Relaxed structures: BiI

A uniaxial stress strained BiI along [100]. Positive strain is tensile. The atoms and the rest of the lattice relaxed, so that the only stress is the imposed one.

BiI (C2/m), +0.5% uniaxial strain along [100], relaxed in r2SCAN+D3(BJ) (VASP):
{"group": "C2/m", "cell": {"a": 14.912, "b": 4.368, "c": 10.617, "beta": 108.65}, "sites": [["Bi", "4i", 0.1776, 0, 0.9894], ["Bi", "4i", 0.2063, 0, 0.2882], ["I", "4i", 0.0496, 0.5, 0.2249], ["I", "4i", 0.1365, 0, 0.6194]]}

BiI (C2/m), +0.5% uniaxial strain along [100], relaxed in PBE+D3(BJ) (VASP):
{"group": "C2/m", "cell": {"a": 14.63, "b": 4.366, "c": 10.477, "beta": 109.24}, "sites": [["Bi", "4i", 0.1747, 0, 0.9843], ["Bi", "4i", 0.2024, 0, 0.2882], ["I", "4i", 0.0419, 0.5, 0.2219], ["I", "4i", 0.1363, 0, 0.6152]]}

BiI (C2/m), +1% uniaxial strain along [100], relaxed in r2SCAN+D3(BJ) (VASP):
{"group": "C2/m", "cell": {"a": 14.986, "b": 4.363, "c": 10.614, "beta": 108.85}, "sites": [["Bi", "4i", 0.1778, 0, 0.9892], ["Bi", "4i", 0.2067, 0, 0.2883], ["I", "4i", 0.0504, 0.5, 0.2249], ["I", "4i", 0.1363, 0, 0.6192]]}

BiI (C2/m), +1.5% uniaxial strain along [100], relaxed in r2SCAN+D3(BJ) (VASP):
{"group": "C2/m", "cell": {"a": 15.06, "b": 4.358, "c": 10.609, "beta": 109.06}, "sites": [["Bi", "4i", 0.178, 0, 0.9889], ["Bi", "4i", 0.2072, 0, 0.2885], ["I", "4i", 0.0513, 0.5, 0.2249], ["I", "4i", 0.1362, 0, 0.6189]]}

BiI (C2/m), +1.5% uniaxial strain along [100], other dimensions held, relaxed in r2SCAN+D3(BJ) (VASP):
{"group": "C2/m", "cell": {"a": 15.061, "b": 4.374, "c": 10.638, "beta": 108.69}, "sites": [["Bi", "4i", 0.1783, 0, 0.9894], ["Bi", "4i", 0.2066, 0, 0.2877], ["I", "4i", 0.0513, 0.5, 0.2248], ["I", "4i", 0.1375, 0, 0.62]]}

BiI (C2/m), +1.5% uniaxial strain along [100], other dimensions held, relaxed in PBE+D3(BJ) (VASP):
{"group": "C2/m", "cell": {"a": 14.776, "b": 4.372, "c": 10.498, "beta": 109.26}, "sites": [["Bi", "4i", 0.1754, 0, 0.9842], ["Bi", "4i", 0.2025, 0, 0.2876], ["I", "4i", 0.0434, 0.5, 0.2218], ["I", "4i", 0.1375, 0, 0.6157]]}
